Relaxed structures: VPt3

In VPt3, one Pt atom in 18 was replaced by Cu, Ag or Au. All runs used one cell of 24 atoms, in which the atoms and the lattice relaxed.

Cu substituting for Pt in VPt3 (P63/mmc), 1 in 18, spin-polarized, relaxed in r2SCAN:
24
Lattice="-2.7507 4.7479 4.4799 -2.7507 -4.7479 4.4799 5.4943 0 4.4756" pbc="T T T"
Pt -0.024 -1.601 3.354
Pt -1.395 0.789 3.374
Pt 1.414 0.885 3.386
Pt -2.751 -3.153 5.6
V -0.024 -3.163 5.572
Pt 1.361 -0.844 5.627
Pt 4.081 -0.778 5.568
V -2.751 1.559 5.6
Pt -0.022 1.595 5.609
V 2.766 1.585 5.623
Pt -1.338 3.97 5.627
Pt -1.379 -0.842 5.655
Pt 1.329 -3.862 7.809
V -2.775 -1.586 7.848
Cu -0.004 -1.556 7.837
V 2.767 -1.586 7.826
Pt -4.107 0.789 7.825
Pt -1.394 0.786 7.85
Pt 1.385 0.786 7.825
Pt 2.766 3.147 7.84
V -0.004 3.172 7.837
Pt -1.37 -0.844 10.048
Pt 1.371 -0.842 10.02
Pt 0.013 1.595 10.066

Cu substituting for Pt in VPt3 (P63/mmc), 1 in 18, spin-polarized, relaxed in PBEsol:
24
Lattice="-2.7247 4.7033 4.4638 -2.7247 -4.7033 4.4638 5.4464 0 4.462" pbc="T T T"
Pt -0.011 -1.586 3.344
Pt -1.39 0.794 3.363
Pt 1.409 0.868 3.364
Pt -2.725 -3.119 5.58
V -0.006 -3.13 5.566
Pt -1.374 -0.84 5.622
Pt 1.354 -0.835 5.611
Pt 4.047 -0.791 5.566
V -2.725 1.565 5.58
Pt -0.008 1.585 5.589
V 2.727 1.573 5.592
Pt -1.326 3.913 5.591
Pt 1.312 -3.835 7.794
V -2.736 -1.577 7.813
Cu -0.002 -1.555 7.811
V 2.733 -1.577 7.808
Pt -4.06 0.794 7.797
Pt -1.391 0.788 7.816
Pt 1.388 0.788 7.806
V -0.002 3.148 7.811
Pt 2.732 3.118 7.813
Pt -1.358 -0.835 10.011
Pt 1.37 -0.84 9.999
Pt 0.004 1.585 10.032

Cu substituting for Pt in VPt3 (P63/mmc), 1 in 18, spin-polarized, relaxed in HSE06 (doubtful: the cells may be in different spin or electronic states, so their differences needn't come from the stated change):
24
Lattice="-2.754 4.767 4.4787 -2.754 -4.767 4.4787 5.4951 0 4.4708" pbc="T T T"
Pt -0.014 -1.621 3.363
Pt -1.381 0.762 3.373
Pt 1.4 0.879 3.386
Pt -2.755 -3.157 5.598
V -0.03 -3.186 5.551
Pt -1.361 -0.85 5.649
Pt 1.364 -0.822 5.614
Pt 4.087 -0.742 5.558
V -2.755 1.57 5.598
Pt -0.031 1.594 5.597
V 2.769 1.581 5.637
Pt -1.348 4.025 5.629
Pt 1.339 -3.888 7.802
V -2.775 -1.586 7.844
V 2.76 -1.586 7.822
Cu -0.008 -1.549 7.833
Pt -4.129 0.762 7.822
Pt -1.378 0.793 7.841
Pt 1.363 0.793 7.825
Pt 2.753 3.146 7.825
V -0.008 3.162 7.833
Pt 1.346 -0.85 10.018
Pt -1.379 -0.822 10.053
Pt 0.016 1.594 10.069

Ag substituting for Pt in VPt3 (P63/mmc), 1 in 18, spin-polarized, relaxed in r2SCAN:
24
Lattice="-2.7595 4.7721 4.5024 -2.7595 -4.7721 4.5024 5.5156 0 4.5003" pbc="T T T"
Pt -0.026 -1.61 3.377
Pt -1.396 0.803 3.38
Pt 1.399 0.821 3.375
Pt -2.76 -3.152 5.628
V -0.009 -3.21 5.569
Pt -1.403 -0.815 5.633
Pt 1.4 -0.819 5.614
Pt 4.114 -0.802 5.608
V -2.76 1.581 5.628
Pt 0.002 1.604 5.623
Pt -1.359 3.97 5.645
V 2.764 1.563 5.684
Pt 1.356 -3.951 7.878
V -2.817 -1.588 7.883
Ag -0.002 -1.58 7.878
V 2.813 -1.588 7.873
Pt -4.124 0.803 7.876
Pt -1.409 0.828 7.873
Pt 1.405 0.828 7.882
V -0.002 3.18 7.878
Pt 2.782 3.162 7.876
Pt -1.404 -0.819 10.141
Pt 1.399 -0.815 10.123
Pt -0.006 1.604 10.133

Ag substituting for Pt in VPt3 (P63/mmc), 1 in 18, spin-polarized, relaxed in PBEsol (doubtful):
24
Lattice="-2.7346 4.7265 4.4842 -2.7346 -4.7265 4.4842 5.4683 0 4.4837" pbc="T T T"
Pt -0.019 -1.597 3.36
Pt -1.391 0.805 3.367
Pt 1.393 0.815 3.36
V 0.001 -3.174 5.559
Pt -2.735 -3.12 5.605
Pt -1.395 -0.817 5.602
Pt 1.39 -0.816 5.59
Pt 4.073 -0.804 5.594
V -2.735 1.568 5.605
Pt 0.007 1.595 5.601
Pt -1.339 3.923 5.616
V 2.732 1.552 5.651
Pt 1.341 -3.912 7.85
Ag -0.001 -1.566 7.847
V 2.777 -1.577 7.844
Pt -4.079 0.805 7.843
Pt -1.409 0.825 7.84
V -0.001 3.153 7.847
V -2.778 -1.577 7.85
Pt 1.408 0.825 7.854
Pt 2.752 3.129 7.85
Pt -1.391 -0.816 10.104
Pt 1.394 -0.817 10.092
Pt -0.008 1.595 10.093

Ag substituting for Pt in VPt3 (P63/mmc), 1 in 18, spin-polarized, relaxed in HSE06 (doubtful: the cells may be in different spin or electronic states, so their differences needn't come from the stated change):
24
Lattice="-2.7694 4.7868 4.5046 -2.7694 -4.7868 4.5046 5.5309 0 4.4997" pbc="T T T"
Pt -0.042 -1.613 3.368
Pt -1.405 0.778 3.372
Pt 1.393 0.788 3.382
Pt -2.77 -3.163 5.63
V -0.023 -3.228 5.564
Pt -1.394 -0.807 5.645
Pt 1.4 -0.82 5.616
Pt 4.128 -0.782 5.59
V -2.77 1.565 5.63
Pt -0.013 1.604 5.603
V 2.783 1.559 5.692
Pt -1.367 4.005 5.666
Pt 1.367 -3.998 7.874
V -2.825 -1.571 7.878
Ag -0.005 -1.59 7.88
V 2.816 -1.571 7.882
Pt -4.135 0.778 7.889
Pt -1.384 0.862 7.88
Pt 1.375 0.862 7.881
V -0.005 3.192 7.88
Pt 2.802 3.174 7.888
Pt -1.41 -0.82 10.144
Pt 1.385 -0.807 10.115
Pt 0.004 1.604 10.158

Au substituting for Pt in VPt3 (P63/mmc), 1 in 18, spin-polarized, relaxed in r2SCAN:
24
Lattice="-2.7593 4.7734 4.5046 -2.7593 -4.7734 4.5046 5.5194 0 4.5051" pbc="T T T"
Pt -0.017 -1.612 3.382
Pt -1.397 0.808 3.378
Pt 1.396 0.804 3.369
Pt -2.759 -3.152 5.631
V 0.004 -3.209 5.585
Pt -1.407 -0.807 5.624
Pt 1.41 -0.808 5.614
Pt 4.123 -0.811 5.623
V -2.759 1.592 5.631
Pt 0.011 1.608 5.624
Pt -1.363 3.963 5.639
V 2.756 1.565 5.677
Pt 1.364 -3.969 7.893
V -2.807 -1.587 7.884
Au 0 -1.601 7.883
V 2.808 -1.587 7.883
Pt -4.121 0.808 7.883
Pt -1.406 0.829 7.875
Pt 1.406 0.829 7.891
V 0 3.182 7.883
Pt 2.777 3.161 7.88
Pt 1.408 -0.807 10.143
Pt -0.01 1.608 10.142
Pt -1.409 -0.808 10.152

Au substituting for Pt in VPt3 (P63/mmc), 1 in 18, spin-polarized, relaxed in PBEsol (doubtful):
24
Lattice="-2.7346 4.7284 4.4896 -2.7346 -4.7284 4.4896 5.4695 0 4.4897" pbc="T T T"
Pt -0.01 -1.602 3.363
Pt -1.392 0.808 3.367
Pt 1.388 0.8 3.361
V 0.002 -3.172 5.573
Pt -2.735 -3.119 5.612
Pt -1.399 -0.808 5.596
Pt 1.399 -0.808 5.591
Pt 4.075 -0.805 5.608
V -2.735 1.571 5.612
Pt 0.007 1.601 5.606
Pt -1.34 3.924 5.616
V 2.733 1.556 5.652
Pt 1.347 -3.928 7.863
V -2.769 -1.573 7.859
Au 0 -1.589 7.857
V 2.769 -1.573 7.855
Pt -4.078 0.808 7.857
Pt -1.406 0.823 7.851
Pt 1.406 0.823 7.863
Pt 2.745 3.127 7.861
V 0 3.154 7.857
Pt -1.399 -0.808 10.122
Pt 1.4 -0.808 10.117
Pt -0.006 1.601 10.107

Au substituting for Pt in VPt3 (P63/mmc), 1 in 18, spin-polarized, relaxed in HSE06 (doubtful: the cells may be in different spin or electronic states, so their differences needn't come from the stated change):
24
Lattice="-2.7738 4.7708 4.5093 -2.7738 -4.7708 4.5093 5.5487 0 4.5101" pbc="T T T"
Pt -0.062 -1.591 3.388
Pt -1.403 0.8 3.381
Pt 1.399 0.761 3.357
Pt -2.774 -3.166 5.637
V 0.001 -3.215 5.586
Pt -1.409 -0.775 5.647
Pt 1.408 -0.815 5.616
Pt 4.16 -0.83 5.609
V -2.774 1.586 5.637
Pt 0.057 1.587 5.61
V 2.774 1.556 5.688
Pt -1.385 3.94 5.665
Pt 1.376 -4.01 7.917
V -2.812 -1.565 7.887
Au 0.001 -1.595 7.892
V 2.813 -1.565 7.897
Pt -4.145 0.8 7.892
Pt -1.385 0.867 7.87
Pt 1.386 0.867 7.913
V 0.001 3.185 7.892
Pt 2.838 3.18 7.886
Pt 1.41 -0.775 10.137
Pt -1.407 -0.815 10.167
Pt -0.055 1.587 10.173
